Relaxed structures: Ti5V3Al2N6

The amount of Mn in Ti5V3Al2N6 was varied, by putting it in place of one V atom (site 1 of 3) in cells of 48 and 32 atoms. In each cell the atoms and the lattice relaxed.

Ti5V3Al2N6 (P3m1), relaxed in PBEsol:
{"group": "P3m1", "cell": {"a": 2.941, "c": 22.774}, "sites": [["Al", "1a", 0, 0, 0.7437], ["Al", "1c", "2/3", "1/3", 0.2573], ["N", "1a", 0, 0, 0.1089], ["N", "1a", 0, 0, 0.394], ["N", "1b", "1/3", "2/3", 0.0006], ["N", "1b", "1/3", "2/3", 0.497], ["N", "1c", "2/3", "1/3", 0.6046], ["N", "1c", "2/3", "1/3", 0.8925], ["Ti", "1a", 0, 0, 0.5526], ["Ti", "1a", 0, 0, 0.9456], ["Ti", "1b", "1/3", "2/3", 0.1587], ["Ti", "1b", "1/3", "2/3", 0.8426], ["Ti", "1c", "2/3", "1/3", 0.0557], ["V", "1b", "1/3", "2/3", 0.353], ["V", "1b", "1/3", "2/3", 0.6498], ["V", "1c", "2/3", "1/3", 0.4433]]}

Ti5V3Al2N6 (P3m1), relaxed in HSE06:
{"group": "P3m1", "cell": {"a": 2.944, "c": 22.747}, "sites": [["Al", "1a", 0, 0, 0.7431], ["Al", "1c", "2/3", "1/3", 0.2579], ["N", "1a", 0, 0, 0.1089], ["N", "1a", 0, 0, 0.3937], ["N", "1b", "1/3", "2/3", 0.0008], ["N", "1b", "1/3", "2/3", 0.4975], ["N", "1c", "2/3", "1/3", 0.6036], ["N", "1c", "2/3", "1/3", 0.8928], ["Ti", "1a", 0, 0, 0.5525], ["Ti", "1a", 0, 0, 0.9456], ["Ti", "1b", "1/3", "2/3", 0.1593], ["Ti", "1b", "1/3", "2/3", 0.8423], ["Ti", "1c", "2/3", "1/3", 0.0561], ["V", "1b", "1/3", "2/3", 0.3541], ["V", "1b", "1/3", "2/3", 0.6498], ["V", "1c", "2/3", "1/3", 0.4419]]}

Mn substituting for V (site 1 of 3) in Ti5V3Al2N6 (P3m1), 11.1% Mn, spin-polarized, relaxed in r2SCAN (doubtful):
{"group": "P31m", "cell": {"a": 5.124, "c": 23.046}, "sites": [["Al", "1a", 0, 0, 0.7446], ["Al", "2b", "1/3", "2/3", 0.7442], ["Al", "3c", 0, 0.6666, 0.2555], ["Mn", "1a", 0, 0, 0.5535], ["N", "1a", 0, 0, 0.1072], ["N", "1a", 0, 0, 0.3943], ["N", "2b", "1/3", "2/3", 0.1072], ["N", "2b", "1/3", "2/3", 0.3944], ["N", "3c", 0, 0.3333, 0.9999], ["N", "3c", 0, 0.3412, 0.4993], ["N", "3c", 0, 0.6654, 0.606], ["N", "3c", 0, 0.6667, 0.8925], ["Ti", "1a", 0, 0, 0.9451], ["Ti", "2b", "1/3", "2/3", 0.9451], ["Ti", "3c", 0, 0.3333, 0.1574], ["Ti", "3c", 0, 0.3333, 0.8424], ["Ti", "3c", 0, 0.6665, 0.4467], ["Ti", "3c", 0, 0.6667, 0.0546], ["V", "2b", "1/3", "2/3", 0.5567], ["V", "3c", 0, 0.3287, 0.6511], ["V", "3c", 0, 0.3336, 0.3481]]}

Mn substituting for V (site 1 of 3) in Ti5V3Al2N6 (P3m1), 11.1% Mn, spin-polarized, relaxed in PBEsol:
{"group": "P31m", "cell": {"a": 5.087, "c": 22.828}, "sites": [["Al", "1a", 0, 0, 0.743], ["Al", "2b", "1/3", "2/3", 0.7431], ["Al", "3c", 0, 0.6666, 0.2561], ["Mn", "1a", 0, 0, 0.5533], ["N", "1a", 0, 0, 0.1075], ["N", "1a", 0, 0, 0.395], ["N", "2b", "1/3", "2/3", 0.1075], ["N", "2b", "1/3", "2/3", 0.3952], ["N", "3c", 0, 0.3333, 0.9995], ["N", "3c", 0, 0.3399, 0.5016], ["N", "3c", 0, 0.6666, 0.8915], ["N", "3c", 0, 0.6715, 0.605], ["Ti", "1a", 0, 0, 0.9445], ["Ti", "2b", "1/3", "2/3", 0.9445], ["Ti", "3c", 0, 0.3333, 0.1574], ["Ti", "3c", 0, 0.3335, 0.8416], ["Ti", "3c", 0, 0.6667, 0.0544], ["Ti", "3c", 0, 0.6675, 0.4476], ["V", "2b", "1/3", "2/3", 0.5578], ["V", "3c", 0, 0.3323, 0.649], ["V", "3c", 0, 0.3336, 0.3497]]}

Mn substituting for V (site 1 of 3) in Ti5V3Al2N6 (P3m1), 16.7% Mn, spin-polarized, relaxed in r2SCAN (doubtful):
32
Lattice="2.9611 0 0 -1.4806 2.5644 0 0 0 46.2346" pbc="T T T"
Ti 1.481 0.855 1.198
N 0 0 2.41
Ti 0 1.71 3.563
Al 1.481 0.855 5.826
V 0 1.71 7.989
N 0 0 8.995
Mn 1.481 0.855 10.306
N 0 1.71 11.69
Ti 0 0 12.85
N 1.481 0.855 14.08
V 0 1.71 15.165
Al 0 0 17.288
Ti 0 1.71 19.544
N 1.481 0.855 20.701
Ti 0 0 21.911
N 0 1.71 23.171
Ti 1.481 0.855 24.435
N 0 0 25.645
Ti 0 1.71 26.798
Al 1.481 0.855 29.053
V 0 1.71 31.231
N 0 0 32.241
V 1.481 0.855 33.403
N 0 1.71 34.644
Ti 0 0 35.895
N 1.481 0.855 37.088
V 0 1.71 38.144
Al 0 0 40.284
Ti 0 1.71 42.542
N 1.481 0.855 43.699
Ti 0 0 44.91
N 0 1.71 46.17

Mn substituting for V (site 1 of 3) in Ti5V3Al2N6 (P3m1), 16.7% Mn, spin-polarized, relaxed in PBEsol:
32
Lattice="2.9398 0 0 -1.4699 2.5459 0 0 0 45.4948" pbc="T T T"
N 0 1.697 0.035
Ti 1.47 0.849 1.29
N 0 0 2.5
Ti 0 1.697 3.636
Al 1.47 0.849 5.887
V 0 1.697 8.034
N 0 0 9.002
Mn 1.47 0.849 10.076
N 0 1.697 11.309
Ti 0 0 12.513
N 1.47 0.849 13.717
V 0 1.697 14.759
Al 0 0 16.893
Ti 0 1.697 19.146
N 1.47 0.849 20.283
Ti 0 0 21.494
N 0 1.697 22.747
Ti 1.47 0.849 24.002
N 0 0 25.212
Ti 0 1.697 26.347
Al 1.47 0.849 28.592
V 0 1.697 30.776
N 0 0 31.709
V 1.47 0.849 32.834
N 0 1.697 34.057
Ti 0 0 35.323
N 1.47 0.849 36.508
V 0 1.697 37.538
Al 0 0 39.678
Ti 0 1.697 41.93
N 1.47 0.849 43.066
Ti 0 0 44.277
